Relaxed structures: HfZrTa2O8

A uniaxial stress strained HfZrTa2O8 along [100]. Positive strain is tensile. Indices refer to the conventional cell of the ordered crystal (Pm). The atoms and the rest of the lattice relaxed, so that the only stress is the imposed one.

HfZrTa2O8 (Pm), -1.5% uniaxial strain along [100], relaxed in r2SCAN (VASP):
{"group": "Pm", "cell": {"a": 5.313, "b": 3.309, "c": 7.826, "beta": 106.38}, "sites": [["Hf", "1b", 0.5192, 0.5, 0.7024], ["O", "1a", 0.318, 0, 0.7459], ["O", "1a", 0.3361, 0, 0.2629], ["O", "1a", 0.8062, 0, 0.2663], ["O", "1a", 0.8075, 0, 0.7547], ["O", "1b", 0.167, 0.5, 0.4938], ["O", "1b", 0.1872, 0.5, 0.9948], ["O", "1b", 0.6881, 0.5, 0.9897], ["O", "1b", 0.6902, 0.5, 0.4893], ["Ta", "1a", 0.9723, 0, 0.5478], ["Ta", "1b", 0.5232, 0.5, 0.2007], ["Zr", "1a", 0.9851, 0, 0.0518]]}

HfZrTa2O8 (Pm), -1.5% uniaxial strain along [100], relaxed in PBEsol (VASP):
{"group": "Pm", "cell": {"a": 5.288, "b": 3.285, "c": 7.827, "beta": 106.69}, "sites": [["Hf", "1b", 0.5189, 0.5, 0.7007], ["O", "1a", 0.3169, 0, 0.7486], ["O", "1a", 0.3372, 0, 0.2639], ["O", "1a", 0.8061, 0, 0.2664], ["O", "1a", 0.8074, 0, 0.7556], ["O", "1b", 0.1673, 0.5, 0.4916], ["O", "1b", 0.1872, 0.5, 0.9938], ["O", "1b", 0.6876, 0.5, 0.9898], ["O", "1b", 0.6907, 0.5, 0.4879], ["Ta", "1a", 0.9724, 0, 0.5491], ["Ta", "1b", 0.5237, 0.5, 0.1999], ["Zr", "1a", 0.9847, 0, 0.0527]]}

HfZrTa2O8 (Pm), -3% uniaxial strain along [100], relaxed in r2SCAN (VASP):
{"group": "Pm", "cell": {"a": 5.232, "b": 3.322, "c": 7.841, "beta": 105.49}, "sites": [["Hf", "1b", 0.5189, 0.5, 0.7044], ["O", "1a", 0.3142, 0, 0.7453], ["O", "1a", 0.3333, 0, 0.263], ["O", "1a", 0.8067, 0, 0.2661], ["O", "1a", 0.8077, 0, 0.7541], ["O", "1b", 0.1693, 0.5, 0.4945], ["O", "1b", 0.1912, 0.5, 0.9947], ["O", "1b", 0.6887, 0.5, 0.9899], ["O", "1b", 0.6894, 0.5, 0.4897], ["Ta", "1a", 0.9719, 0, 0.5456], ["Ta", "1b", 0.5229, 0.5, 0.2024], ["Zr", "1a", 0.9859, 0, 0.0502]]}

HfZrTa2O8 (Pm), -3% uniaxial strain along [100], relaxed in PBEsol (VASP):
{"group": "Pm", "cell": {"a": 5.208, "b": 3.296, "c": 7.847, "beta": 105.84}, "sites": [["Hf", "1b", 0.5187, 0.5, 0.7026], ["O", "1a", 0.313, 0, 0.7483], ["O", "1a", 0.3342, 0, 0.2639], ["O", "1a", 0.8067, 0, 0.2664], ["O", "1a", 0.8076, 0, 0.7551], ["O", "1b", 0.1698, 0.5, 0.4921], ["O", "1b", 0.191, 0.5, 0.9939], ["O", "1b", 0.688, 0.5, 0.9898], ["O", "1b", 0.69, 0.5, 0.4882], ["Ta", "1a", 0.9721, 0, 0.5471], ["Ta", "1b", 0.5236, 0.5, 0.2013], ["Zr", "1a", 0.9851, 0, 0.0513]]}

HfZrTa2O8 (Pm), -4.5% uniaxial strain along [100], relaxed in r2SCAN (VASP):
{"group": "Pm", "cell": {"a": 5.152, "b": 3.341, "c": 7.832, "beta": 104.43}, "sites": [["Hf", "1b", 0.5183, 0.5, 0.7072], ["O", "1a", 0.3103, 0, 0.744], ["O", "1a", 0.3307, 0, 0.2636], ["O", "1a", 0.8065, 0, 0.2661], ["O", "1a", 0.8079, 0, 0.7532], ["O", "1b", 0.1708, 0.5, 0.4956], ["O", "1b", 0.1958, 0.5, 0.9937], ["O", "1b", 0.6882, 0.5, 0.4906], ["O", "1b", 0.6903, 0.5, 0.9903], ["Ta", "1a", 0.9717, 0, 0.5428], ["Ta", "1b", 0.5218, 0.5, 0.2043], ["Zr", "1a", 0.9878, 0, 0.0485]]}

HfZrTa2O8 (Pm), -4.5% uniaxial strain along [100], relaxed in PBEsol (VASP):
{"group": "Pm", "cell": {"a": 5.127, "b": 3.312, "c": 7.851, "beta": 104.9}, "sites": [["Hf", "1b", 0.518, 0.5, 0.7046], ["O", "1a", 0.3089, 0, 0.7477], ["O", "1a", 0.3316, 0, 0.264], ["O", "1a", 0.8072, 0, 0.2663], ["O", "1a", 0.8072, 0, 0.7544], ["O", "1b", 0.1722, 0.5, 0.4927], ["O", "1b", 0.1952, 0.5, 0.9938], ["O", "1b", 0.6891, 0.5, 0.9901], ["O", "1b", 0.6892, 0.5, 0.4887], ["Ta", "1a", 0.972, 0, 0.5449], ["Ta", "1b", 0.5234, 0.5, 0.2032], ["Zr", "1a", 0.9862, 0, 0.0496]]}

HfZrTa2O8 (Pm), -4.5% uniaxial strain along [100], other dimensions held, relaxed in r2SCAN (VASP):
{"group": "Pm", "cell": {"a": 5.151, "b": 3.3, "c": 7.77, "beta": 106.5}, "sites": [["Hf", "1b", 0.5193, 0.5, 0.704], ["O", "1a", 0.3148, 0, 0.7507], ["O", "1a", 0.3348, 0, 0.2668], ["O", "1a", 0.8071, 0, 0.2655], ["O", "1a", 0.8074, 0, 0.7542], ["O", "1b", 0.1697, 0.5, 0.4905], ["O", "1b", 0.1888, 0.5, 0.9898], ["O", "1b", 0.6879, 0.5, 0.9906], ["O", "1b", 0.6901, 0.5, 0.4894], ["Ta", "1a", 0.9729, 0, 0.5462], ["Ta", "1b", 0.5219, 0.5, 0.2023], ["Zr", "1a", 0.9853, 0, 0.05]]}

HfZrTa2O8 (Pm), -4.5% uniaxial strain along [100], other dimensions held, relaxed in PBEsol (VASP):
{"group": "Pm", "cell": {"a": 5.127, "b": 3.276, "c": 7.764, "beta": 106.76}, "sites": [["Hf", "1b", 0.519, 0.5, 0.7025], ["O", "1a", 0.3143, 0, 0.7536], ["O", "1a", 0.3357, 0, 0.268], ["O", "1a", 0.8073, 0, 0.2657], ["O", "1a", 0.808, 0, 0.7553], ["O", "1b", 0.1694, 0.5, 0.4879], ["O", "1b", 0.1884, 0.5, 0.9888], ["O", "1b", 0.6871, 0.5, 0.9905], ["O", "1b", 0.6903, 0.5, 0.4882], ["Ta", "1a", 0.9734, 0, 0.5474], ["Ta", "1b", 0.5223, 0.5, 0.2014], ["Zr", "1a", 0.9848, 0, 0.0509]]}
